Relaxed structures: InGaTe2

In InGaTe2, one Ga atom in 8 was replaced by V or Bi. All runs used one cell of 32 atoms, in which the atoms and the lattice relaxed.

InGaTe2 (I4/mcm), relaxed in PBE0-1/3:
{"group": "I4/mcm", "cell": {"a": 8.492, "c": 6.792}, "sites": [["Ga", "4b", 0, 0.5, 0.25], ["In", "4a", 0, 0, 0.25], ["Te", "8h", 0.1681, 0.3319, 0.5]]}

V substituting for Ga in InGaTe2 (I4/mcm), 1 in 8, spin-polarized, relaxed in r2SCAN:
{"group": "I-4m2", "cell": {"a": 12.093, "c": 13.56}, "sites": [["Ga", "2b", 0, 0, 0.5], ["Ga", "2c", 0, 0.5, 0.25], ["Ga", "2d", 0, 0.5, 0.75], ["Ga", "4e", 0, 0, 0.2484], ["Ga", "4f", 0, 0.5, 0.5008], ["In", "8g", 0.2488, 0.2488, 0.5], ["In", "8h", 0.2485, 0.2515, 0.25], ["Te", "8i", 0, 0.1682, 0.6258], ["Te", "8i", 0, 0.1692, 0.1249], ["Te", "8i", 0, 0.3312, 0.8744], ["Te", "8i", 0, 0.3318, 0.3756], ["V", "2a", 0, 0, 0]]}

V substituting for Ga in InGaTe2 (I4/mcm), 1 in 8, spin-polarized, relaxed in PBEsol:
{"group": "I-4m2", "cell": {"a": 11.655, "c": 13.374}, "sites": [["Ga", "2b", 0, 0, 0.5], ["Ga", "2c", 0, 0.5, 0.25], ["Ga", "2d", 0, 0.5, 0.75], ["Ga", "4e", 0, 0, 0.2482], ["Ga", "4f", 0, 0.5, 0.5004], ["In", "8g", 0.2494, 0.2494, 0.5], ["In", "8h", 0.2479, 0.2521, 0.25], ["Te", "8i", 0, 0.1755, 0.1225], ["Te", "8i", 0, 0.1768, 0.6257], ["Te", "8i", 0, 0.3224, 0.8742], ["Te", "8i", 0, 0.3226, 0.3758], ["V", "2a", 0, 0, 0]]}

V substituting for Ga in InGaTe2 (I4/mcm), 1 in 8, spin-polarized, relaxed in r2SCAN+rVV10:
{"group": "I-4m2", "cell": {"a": 11.908, "c": 13.483}, "sites": [["Ga", "2b", 0, 0, 0.5], ["Ga", "2c", 0, 0.5, 0.25], ["Ga", "2d", 0, 0.5, 0.75], ["Ga", "4e", 0, 0, 0.2483], ["Ga", "4f", 0, 0.5, 0.5008], ["In", "8g", 0.2492, 0.2492, 0.5], ["In", "8h", 0.2482, 0.2518, 0.25], ["Te", "8i", 0, 0.171, 0.6259], ["Te", "8i", 0, 0.1721, 0.125], ["Te", "8i", 0, 0.3283, 0.8743], ["Te", "8i", 0, 0.3289, 0.3757], ["V", "2a", 0, 0, 0]]}

V substituting for Ga in InGaTe2 (I4/mcm), 1 in 8, spin-polarized, relaxed in PBE0-1/3:
{"group": "I-4m2", "cell": {"a": 12.043, "c": 13.594}, "sites": [["Ga", "2b", 0, 0, 0.5], ["Ga", "2c", 0, 0.5, 0.25], ["Ga", "2d", 0, 0.5, 0.75], ["Ga", "4e", 0, 0, 0.2488], ["Ga", "4f", 0, 0.5, 0.5006], ["In", "8g", 0.2493, 0.2493, 0.5], ["In", "8h", 0.2492, 0.2508, 0.25], ["Te", "8i", 0, 0.1673, 0.6258], ["Te", "8i", 0, 0.1691, 0.1258], ["Te", "8i", 0, 0.3321, 0.8745], ["Te", "8i", 0, 0.3327, 0.3756], ["V", "2a", 0, 0, 0]]}

V substituting for Ga in InGaTe2 (I4/mcm), 1 in 8, spin-polarized, relaxed in HSE06:
{"group": "I-4m2", "cell": {"a": 12.065, "c": 13.59}, "sites": [["Ga", "2b", 0, 0, 0.5], ["Ga", "2c", 0, 0.5, 0.25], ["Ga", "2d", 0, 0.5, 0.75], ["Ga", "4e", 0, 0, 0.2485], ["Ga", "4f", 0, 0.5, 0.5006], ["In", "8g", 0.2496, 0.2496, 0.5], ["In", "8h", 0.249, 0.251, 0.25], ["Te", "8i", 0, 0.1681, 0.6259], ["Te", "8i", 0, 0.1696, 0.1251], ["Te", "8i", 0, 0.3311, 0.8745], ["Te", "8i", 0, 0.3318, 0.3756], ["V", "2a", 0, 0, 0]]}

Bi substituting for Ga in InGaTe2 (I4/mcm), 1 in 8, relaxed in r2SCAN:
{"group": "I-4m2", "cell": {"a": 12.093, "c": 13.88}, "sites": [["Bi", "2a", 0, 0, 0], ["Ga", "2b", 0, 0, 0.5], ["Ga", "2c", 0, 0.5, 0.25], ["Ga", "2d", 0, 0.5, 0.75], ["Ga", "4e", 0, 0, 0.2566], ["Ga", "4f", 0, 0.5, 0.5022], ["In", "8g", 0.2415, 0.2415, 0.5], ["In", "8h", 0.2482, 0.2518, 0.75], ["Te", "8i", 0, 0.17, 0.6207], ["Te", "8i", 0, 0.18, 0.1483], ["Te", "8i", 0, 0.3322, 0.8742], ["Te", "8i", 0, 0.3341, 0.3766]]}

Bi substituting for Ga in InGaTe2 (I4/mcm), 1 in 8, relaxed in PBEsol:
{"group": "I-4m2", "cell": {"a": 11.664, "c": 13.668}, "sites": [["Bi", "2a", 0, 0, 0], ["Ga", "2b", 0, 0, 0.5], ["Ga", "2c", 0, 0.5, 0.25], ["Ga", "2d", 0, 0.5, 0.75], ["Ga", "4e", 0, 0, 0.256], ["Ga", "4f", 0, 0.5, 0.5017], ["In", "8g", 0.2474, 0.2474, 0.5], ["In", "8h", 0.2472, 0.2528, 0.75], ["Te", "8i", 0, 0.1781, 0.6214], ["Te", "8i", 0, 0.1889, 0.1465], ["Te", "8i", 0, 0.3236, 0.8744], ["Te", "8i", 0, 0.3257, 0.3765]]}

Bi substituting for Ga in InGaTe2 (I4/mcm), 1 in 8, relaxed in r2SCAN+rVV10:
{"group": "I-4m2", "cell": {"a": 11.88, "c": 13.817}, "sites": [["Bi", "2a", 0, 0, 0], ["Ga", "2b", 0, 0, 0.5], ["Ga", "2c", 0, 0.5, 0.25], ["Ga", "2d", 0, 0.5, 0.75], ["Ga", "4e", 0, 0, 0.2562], ["Ga", "4f", 0, 0.5, 0.5019], ["In", "8g", 0.2444, 0.2444, 0.5], ["In", "8h", 0.2476, 0.2524, 0.75], ["Te", "8i", 0, 0.1731, 0.621], ["Te", "8i", 0, 0.1836, 0.1474], ["Te", "8i", 0, 0.3288, 0.8744], ["Te", "8i", 0, 0.3309, 0.3768]]}

Bi substituting for Ga in InGaTe2 (I4/mcm), 1 in 8, relaxed in PBE0-1/3:
{"group": "I-4m2", "cell": {"a": 12.03, "c": 13.865}, "sites": [["Bi", "2a", 0, 0, 0], ["Ga", "2b", 0, 0, 0.5], ["Ga", "2c", 0, 0.5, 0.25], ["Ga", "2d", 0, 0.5, 0.75], ["Ga", "4e", 0, 0, 0.256], ["Ga", "4f", 0, 0.5, 0.5019], ["In", "8g", 0.2434, 0.2434, 0.5], ["In", "8h", 0.2489, 0.2511, 0.75], ["Te", "8i", 0, 0.1691, 0.6212], ["Te", "8i", 0, 0.1798, 0.1472], ["Te", "8i", 0, 0.3329, 0.8743], ["Te", "8i", 0, 0.3346, 0.3765]]}

Bi substituting for Ga in InGaTe2 (I4/mcm), 1 in 8, relaxed in HSE06:
{"group": "I-4m2", "cell": {"a": 12.049, "c": 13.874}, "sites": [["Bi", "2a", 0, 0, 0], ["Ga", "2b", 0, 0, 0.5], ["Ga", "2c", 0, 0.5, 0.25], ["Ga", "2d", 0, 0.5, 0.75], ["Ga", "4e", 0, 0, 0.2563], ["Ga", "4f", 0, 0.5, 0.5017], ["In", "8g", 0.2437, 0.2437, 0.5], ["In", "8h", 0.2485, 0.2515, 0.75], ["Te", "8i", 0, 0.1702, 0.6211], ["Te", "8i", 0, 0.1805, 0.1474], ["Te", "8i", 0, 0.332, 0.8743], ["Te", "8i", 0, 0.3335, 0.3763]]}
